Relaxed structures: BeNi

In BeNi, every Be atom was replaced by Al, Ti or Mn. Each began in the structure of BeNi, and the atoms and the lattice relaxed within its symmetry.

BeNi (Pm-3m), relaxed in AM05 (VASP):
{"group": "Pm-3m", "cell": {"a": 2.584}, "sites": [["Be", "1a", 0, 0, 0], ["Ni", "1b", 0.5, 0.5, 0.5]]}

MnNi (Pm-3m), spin-polarized, relaxed in AM05 (VASP):
{"group": "Pm-3m", "cell": {"a": 2.867}, "sites": [["Mn", "1a", 0, 0, 0], ["Ni", "1b", 0.5, 0.5, 0.5]]}

MnNi (Pm-3m), held on the lattice of BeNi, spin-polarized, relaxed in PBEsol (our DFT code):
{"group": "Pm-3m", "cell": {"a": 2.583}, "sites": [["Mn", "1a", 0, 0, 0], ["Ni", "1b", 0.5, 0.5, 0.5]]}
